Relaxed structures: Nb5Si3

In Nb5Si3, one Nb atom in 20 (11-fold site) was replaced by Mg, Pt or Au. All runs used one cell of 32 atoms, in which the atoms and the lattice relaxed.

Mg substituting for Nb (11-fold site) in Nb5Si3 (Fmmm), 1 in 20, relaxed in r2SCAN:
32
Lattice="-3.3043 3.2954 -5.9577 3.2954 -3.3043 -5.9577 -6.5797 -6.5797 -0.0099" pbc="T T T"
Nb -4.377 -5.495 -10.163
Nb -2.197 -1.104 -10.167
Si -6.585 -6.585 -8.963
Si -3.283 -3.3 -8.931
Nb -4.377 -7.677 -7.747
Nb -2.181 -5.481 -7.73
Nb -5.485 -4.42 -7.732
Nb -1.098 -2.206 -7.739
Nb -4.371 -1.071 -7.691
Nb -2.202 1.098 -7.739
Si -2.432 -7.422 -5.955
Nb -6.576 -6.579 -5.991
Si -4.122 -5.732 -5.955
Si -7.433 -4.133 -5.974
Nb -3.291 -3.279 -5.983
Si 0.835 -2.465 -5.985
Si -5.738 -2.438 -5.988
Si -2.442 -0.838 -5.965
Si -4.138 0.858 -5.965
Si -0.874 -4.174 -5.916
Nb -4.416 -7.716 -4.225
Nb -5.491 -4.372 -4.206
Nb -1.099 -2.192 -4.21
Nb -4.383 -1.083 -4.193
Nb -2.195 1.105 -4.194
Mg -2.277 -5.577 -4.011
Si -6.581 -6.58 -3.005
Si -3.296 -3.279 -2.973
Nb -4.415 -5.48 -1.774
Nb -2.201 -1.094 -1.781
Nb -6.575 -6.571 -0.034
Nb -3.275 -3.286 -0.025

Mg substituting for Nb (11-fold site) in Nb5Si3 (Fmmm), 1 in 20, relaxed in PBEsol:
32
Lattice="-3.287 3.2766 -5.9182 3.2766 -3.287 -5.9182 -6.5437 -6.5437 -0.0116" pbc="T T T"
Nb -4.35 -5.472 -10.091
Nb -2.186 -1.094 -10.095
Si -6.549 -6.551 -8.904
Si -3.263 -3.285 -8.874
Nb -4.35 -7.632 -7.701
Nb -2.173 -5.455 -7.686
Nb -5.457 -4.396 -7.685
Nb -1.091 -2.198 -7.691
Nb -4.343 -1.062 -7.651
Nb -2.193 1.089 -7.694
Nb -6.54 -6.544 -5.951
Si -5.703 -2.421 -5.951
Si -2.415 -7.388 -5.917
Si -4.106 -5.697 -5.917
Si -0.875 -4.157 -5.876
Si -7.399 -4.117 -5.936
Nb -3.274 -3.261 -5.945
Si 0.834 -2.448 -5.946
Si -2.424 -0.838 -5.927
Si -4.12 0.858 -5.927
Nb -4.391 -7.673 -4.194
Nb -5.466 -4.345 -4.173
Nb -1.089 -2.181 -4.177
Nb -4.357 -1.075 -4.163
Nb -2.188 1.094 -4.159
Mg -2.271 -5.553 -3.979
Si -6.545 -6.544 -2.986
Si -3.28 -3.257 -2.956
Nb -4.391 -5.452 -1.767
Nb -2.193 -1.085 -1.773
Nb -6.539 -6.535 -0.033
Nb -3.256 -3.269 -0.027

Mg substituting for Nb (11-fold site) in Nb5Si3 (Fmmm), 1 in 20, relaxed in HSE06:
32
Lattice="-3.2902 3.2821 -5.937 3.2821 -3.2902 -5.937 -6.5493 -6.5493 -0.009" pbc="T T T"
Nb -4.354 -5.47 -10.126
Nb -2.189 -1.099 -10.132
Si -6.554 -6.554 -8.932
Si -3.268 -3.284 -8.9
Nb -4.355 -7.641 -7.721
Nb -2.169 -5.455 -7.706
Nb -5.46 -4.4 -7.706
Nb -1.092 -2.197 -7.714
Nb -4.35 -1.063 -7.662
Nb -2.191 1.095 -7.714
Nb -6.544 -6.547 -5.972
Si -7.4 -4.114 -5.953
Nb -3.275 -3.261 -5.962
Si 0.834 -2.452 -5.964
Si -5.71 -2.424 -5.969
Si -2.416 -7.388 -5.932
Si -4.102 -5.702 -5.932
Si -0.874 -4.16 -5.89
Si -2.429 -0.834 -5.944
Si -4.121 0.857 -5.944
Nb -4.395 -7.681 -4.208
Nb -5.466 -4.35 -4.189
Nb -1.095 -2.185 -4.195
Nb -4.363 -1.077 -4.176
Nb -2.184 1.102 -4.179
Mg -2.269 -5.555 -3.986
Si -6.55 -6.55 -2.995
Si -3.28 -3.264 -2.963
Nb -4.396 -5.456 -1.769
Nb -2.193 -1.088 -1.777
Nb -6.543 -6.54 -0.035
Nb -3.257 -3.271 -0.025

Mg substituting for Nb (11-fold site) in Nb5Si3 (Fmmm), 1 in 20, relaxed in HISS:
32
Lattice="-3.2803 3.2732 -5.9229 3.2732 -3.2803 -5.9229 -6.5297 -6.5297 -0.0079" pbc="T T T"
Nb -4.341 -5.453 -10.103
Nb -2.18 -1.095 -10.108
Si -6.534 -6.534 -8.91
Si -3.259 -3.274 -8.878
Nb -4.342 -7.619 -7.7
Nb -2.161 -5.437 -7.686
Nb -5.442 -4.386 -7.686
Nb -1.088 -2.188 -7.695
Nb -2.184 1.093 -7.693
Nb -4.338 -1.061 -7.644
Nb -6.524 -6.527 -5.956
Si -5.694 -2.418 -5.955
Si -2.41 -7.364 -5.917
Si -4.087 -5.686 -5.917
Si -7.375 -4.099 -5.939
Si -0.868 -4.145 -5.876
Nb -3.265 -3.251 -5.947
Si 0.831 -2.446 -5.948
Si -2.424 -0.83 -5.929
Si -4.107 0.852 -5.929
Nb -4.381 -7.657 -4.197
Nb -5.449 -4.338 -4.18
Nb -1.092 -2.177 -4.185
Nb -4.352 -1.075 -4.167
Nb -2.176 1.101 -4.171
Mg -2.259 -5.536 -3.981
Si -6.53 -6.53 -2.987
Si -3.27 -3.256 -2.955
Nb -4.382 -5.439 -1.763
Nb -2.185 -1.085 -1.772
Nb -6.523 -6.52 -0.034
Nb -3.247 -3.261 -0.024

Pt substituting for Nb (11-fold site) in Nb5Si3 (Fmmm), 1 in 20, relaxed in r2SCAN:
32
Lattice="-3.2844 3.3001 -5.9174 3.3001 -3.2844 -5.9174 -6.5915 -6.5915 0.0173" pbc="T T T"
Nb -4.355 -5.49 -10.073
Nb -2.132 -1.07 -10.092
Si -6.559 -6.583 -8.857
Si -3.3 -3.255 -8.893
Nb -2.16 -5.452 -7.678
Nb -5.472 -4.389 -7.662
Nb -1.078 -2.197 -7.684
Nb -4.369 -1.077 -7.698
Nb -2.18 1.112 -7.691
Nb -4.357 -7.649 -7.649
Nb -3.286 -9.862 -5.901
Si -2.422 -7.4 -5.883
Nb -6.57 -6.578 -5.901
Si -4.108 -5.715 -5.883
Si -7.42 -4.127 -5.916
Nb -3.279 -3.275 -5.914
Si 0.84 -2.452 -5.944
Si -5.715 -2.423 -5.925
Si -2.437 -0.832 -5.941
Si -4.124 0.856 -5.941
Si -0.887 -4.18 -5.801
Nb -5.498 -4.363 -4.156
Nb -1.078 -2.14 -4.174
Nb -2.178 1.114 -4.173
Nb -4.431 -7.723 -4.145
Nb -4.367 -1.075 -4.144
Pt -2.453 -5.745 -3.99
Si -3.263 -3.308 -2.975
Si -6.591 -6.567 -2.94
Nb -2.205 -1.086 -1.766
Nb -4.397 -5.48 -1.745
Nb -3.282 -3.287 0.004

Pt substituting for Nb (11-fold site) in Nb5Si3 (Fmmm), 1 in 20, relaxed in PBEsol:
32
Lattice="-3.2695 3.2806 -5.8769 3.2806 -3.2695 -5.8769 -6.5526 -6.5526 0.0123" pbc="T T T"
Nb -4.33 -5.467 -10.002
Nb -2.125 -1.063 -10.015
Si -6.524 -6.549 -8.799
Si -3.281 -3.241 -8.838
Nb -4.344 -1.069 -7.656
Nb -4.331 -7.606 -7.607
Nb -2.152 -5.427 -7.632
Nb -5.446 -4.361 -7.621
Nb -1.072 -2.195 -7.634
Nb -2.173 1.102 -7.644
Nb -3.267 -9.81 -5.862
Si -2.405 -7.369 -5.851
Nb -6.534 -6.542 -5.862
Si -4.094 -5.68 -5.851
Si -7.385 -4.11 -5.881
Nb -3.264 -3.257 -5.877
Si -5.68 -2.405 -5.889
Si 0.838 -2.437 -5.901
Si -2.42 -0.833 -5.901
Si -4.108 0.855 -5.901
Si -0.894 -4.169 -5.75
Nb -4.398 -7.673 -4.114
Nb -5.473 -4.335 -4.126
Nb -1.069 -2.131 -4.138
Nb -4.341 -1.066 -4.112
Nb -2.172 1.103 -4.138
Pt -2.424 -5.699 -3.973
Si -3.247 -3.287 -2.961
Si -6.554 -6.53 -2.922
Nb -2.2 -1.078 -1.757
Nb -4.367 -5.451 -1.744
Nb -3.263 -3.269 0

Pt substituting for Nb (11-fold site) in Nb5Si3 (Fmmm), 1 in 20, relaxed in HSE06:
32
Lattice="-3.2718 3.2859 -5.8973 3.2859 -3.2718 -5.8973 -6.5626 -6.5626 0.0156" pbc="T T T"
Nb -2.126 -1.068 -10.056
Nb -4.337 -5.466 -10.041
Si -3.286 -3.242 -8.862
Si -6.531 -6.556 -8.829
Nb -2.15 -5.429 -7.655
Nb -1.073 -2.189 -7.659
Nb -4.347 -1.069 -7.673
Nb -2.171 1.108 -7.666
Nb -4.337 -7.615 -7.625
Nb -5.449 -4.369 -7.64
Nb -3.271 -9.821 -5.883
Si -2.409 -7.37 -5.865
Nb -6.542 -6.55 -5.883
Si -4.092 -5.688 -5.865
Si -7.389 -4.111 -5.898
Nb -3.266 -3.26 -5.894
Si -5.688 -2.409 -5.906
Si 0.836 -2.443 -5.924
Si -2.425 -0.83 -5.921
Si -4.109 0.854 -5.921
Si -0.893 -4.172 -5.772
Nb -1.075 -2.133 -4.159
Nb -2.168 1.11 -4.158
Nb -4.415 -7.694 -4.132
Nb -5.473 -4.344 -4.144
Nb -4.347 -1.069 -4.129
Pt -2.444 -5.723 -3.978
Si -3.249 -3.293 -2.964
Si -6.563 -6.538 -2.932
Nb -2.196 -1.08 -1.762
Nb -4.376 -5.456 -1.743
Nb -3.267 -3.273 0.003

Pt substituting for Nb (11-fold site) in Nb5Si3 (Fmmm), 1 in 20, relaxed in HISS:
32
Lattice="-3.262 3.2766 -5.8841 3.2766 -3.262 -5.8841 -6.5431 -6.5431 0.0162" pbc="T T T"
Nb -4.325 -5.447 -10.02
Nb -2.119 -1.065 -10.034
Si -6.511 -6.535 -8.809
Si -3.276 -3.233 -8.839
Nb -4.335 -1.066 -7.656
Nb -4.324 -7.594 -7.606
Nb -2.143 -5.413 -7.639
Nb -5.431 -4.357 -7.619
Nb -1.07 -2.18 -7.64
Nb -2.164 1.105 -7.646
Nb -3.261 -9.792 -5.871
Si -2.404 -7.346 -5.851
Nb -6.523 -6.531 -5.871
Si -4.077 -5.674 -5.851
Si -7.365 -4.096 -5.883
Nb -3.256 -3.25 -5.88
Si -5.673 -2.404 -5.893
Si 0.833 -2.437 -5.909
Si -2.42 -0.826 -5.907
Nb -6.519 0.013 -5.88
Si -4.095 0.849 -5.907
Si -0.887 -4.157 -5.763
Nb -2.161 1.109 -4.151
Nb -4.402 -7.671 -4.125
Nb -5.455 -4.333 -4.136
Nb -1.072 -2.126 -4.15
Nb -4.337 -1.067 -4.122
Pt -2.433 -5.702 -3.974
Si -3.24 -3.283 -2.955
Si -6.542 -6.519 -2.925
Nb -2.187 -1.077 -1.756
Nb -4.364 -5.439 -1.735

Au substituting for Nb (11-fold site) in Nb5Si3 (Fmmm), 1 in 20, relaxed in r2SCAN:
32
Lattice="-3.2957 3.2986 -5.9398 3.2986 -3.2957 -5.9398 -6.5975 -6.5975 0.0033" pbc="T T T"
Nb -4.367 -5.504 -10.13
Nb -2.155 -1.083 -10.144
Si -6.579 -6.594 -8.918
Si -3.276 -3.283 -8.908
Nb -4.371 -7.668 -7.702
Nb -2.174 -5.471 -7.707
Nb -5.483 -4.429 -7.688
Nb -1.087 -2.197 -7.723
Nb -4.366 -1.069 -7.707
Nb -2.194 1.104 -7.721
Nb -6.584 -6.59 -5.953
Si -7.435 -4.138 -5.952
Si 0.835 -2.463 -5.985
Si -5.729 -2.432 -5.965
Si -2.44 -0.837 -5.962
Si -4.134 0.857 -5.962
Si -2.437 -7.419 -5.923
Si -4.121 -5.734 -5.923
Si -0.879 -4.176 -5.867
Nb -3.287 -3.287 -5.947
Nb -4.458 -7.755 -4.205
Nb -5.505 -4.368 -4.191
Nb -1.085 -2.156 -4.205
Nb -4.373 -1.076 -4.178
Nb -2.185 1.112 -4.192
Au -2.455 -5.752 -3.876
Si -6.596 -6.581 -2.979
Si -3.285 -3.277 -2.969
Nb -2.199 -1.088 -1.783
Nb -4.43 -5.484 -1.748
Nb -6.591 -6.586 -0.013
Nb -3.288 -3.288 -0.007

Au substituting for Nb (11-fold site) in Nb5Si3 (Fmmm), 1 in 20, relaxed in PBEsol:
32
Lattice="-3.2797 3.279 -5.8986 3.279 -3.2797 -5.8986 -6.5579 -6.5579 -0.0008" pbc="T T T"
Nb -4.34 -5.481 -10.057
Nb -2.146 -1.075 -10.067
Si -6.542 -6.559 -8.857
Si -3.259 -3.267 -8.852
Nb -4.343 -7.623 -7.656
Nb -2.165 -5.445 -7.662
Nb -1.081 -2.194 -7.671
Nb -4.34 -1.061 -7.664
Nb -2.186 1.094 -7.674
Nb -5.456 -4.399 -7.647
Si -2.418 -7.385 -5.888
Nb -6.547 -6.553 -5.911
Si -4.105 -5.697 -5.888
Si -7.399 -4.12 -5.915
Nb -3.271 -3.269 -5.908
Si -5.693 -2.414 -5.929
Si 0.832 -2.447 -5.941
Si -2.423 -0.838 -5.922
Si -4.117 0.856 -5.922
Si -0.886 -4.166 -5.815
Nb -4.424 -7.704 -4.17
Nb -5.481 -4.34 -4.158
Nb -1.075 -2.146 -4.168
Nb -2.179 1.101 -4.155
Nb -4.347 -1.068 -4.146
Au -2.423 -5.702 -3.873
Si -6.559 -6.542 -2.958
Si -3.267 -3.258 -2.954
Nb -2.194 -1.081 -1.772
Nb -4.398 -5.455 -1.748
Nb -6.553 -6.547 -0.013
Nb -3.268 -3.27 -0.01

Au substituting for Nb (11-fold site) in Nb5Si3 (Fmmm), 1 in 20, relaxed in HSE06:
32
Lattice="-3.2838 3.2834 -5.9202 3.2834 -3.2838 -5.9202 -6.5672 -6.5672 -0.0003" pbc="T T T"
Nb -4.35 -5.48 -10.101
Nb -2.153 -1.082 -10.11
Si -6.554 -6.566 -8.894
Si -3.263 -3.272 -8.879
Nb -4.352 -7.635 -7.683
Nb -2.164 -5.447 -7.684
Nb -5.462 -4.409 -7.668
Nb -1.084 -2.191 -7.699
Nb -4.343 -1.059 -7.677
Nb -2.186 1.097 -7.696
Si 0.83 -2.454 -5.966
Si -2.425 -7.39 -5.908
Nb -6.556 -6.562 -5.939
Si -4.106 -5.708 -5.908
Si -7.405 -4.121 -5.935
Nb -3.275 -3.271 -5.932
Si -5.703 -2.419 -5.948
Si -2.428 -0.836 -5.941
Si -4.119 0.856 -5.941
Si -0.885 -4.169 -5.839
Nb -4.438 -7.722 -4.197
Nb -5.48 -4.35 -4.18
Nb -1.082 -2.152 -4.19
Nb -4.353 -1.069 -4.164
Nb -2.176 1.108 -4.176
Au -2.433 -5.717 -3.867
Si -6.566 -6.554 -2.974
Si -3.272 -3.263 -2.959
Nb -2.19 -1.084 -1.779
Nb -4.409 -5.461 -1.748
Nb -6.562 -6.556 -0.019
Nb -3.271 -3.275 -0.011

Au substituting for Nb (11-fold site) in Nb5Si3 (Fmmm), 1 in 20, relaxed in HISS:
32
Lattice="-3.2741 3.2744 -5.9064 3.2744 -3.2741 -5.9064 -6.5474 -6.5474 0.0004" pbc="T T T"
Nb -4.338 -5.461 -10.078
Nb -2.145 -1.08 -10.087
Si -6.534 -6.545 -8.873
Si -3.253 -3.262 -8.856
Nb -4.339 -7.614 -7.663
Nb -2.156 -5.43 -7.665
Nb -1.08 -2.182 -7.68
Nb -4.332 -1.058 -7.661
Nb -2.179 1.095 -7.675
Nb -5.444 -4.393 -7.647
Si 0.827 -2.448 -5.95
Si -2.419 -7.367 -5.895
Nb -6.537 -6.542 -5.924
Si -4.092 -5.694 -5.895
Si -7.38 -4.106 -5.92
Nb -3.265 -3.261 -5.916
Si -5.688 -2.414 -5.933
Si -2.424 -0.832 -5.927
Si -4.106 0.85 -5.927
Si -0.879 -4.153 -5.828
Nb -4.425 -7.699 -4.188
Nb -5.461 -4.338 -4.172
Nb -1.08 -2.146 -4.18
Nb -4.342 -1.068 -4.156
Nb -2.168 1.106 -4.168
Au -2.424 -5.698 -3.866
Si -6.545 -6.534 -2.966
Si -3.262 -3.253 -2.949
Nb -2.182 -1.08 -1.773
Nb -4.394 -5.444 -1.741
Nb -6.542 -6.537 -0.018
Nb -3.262 -3.265 -0.009
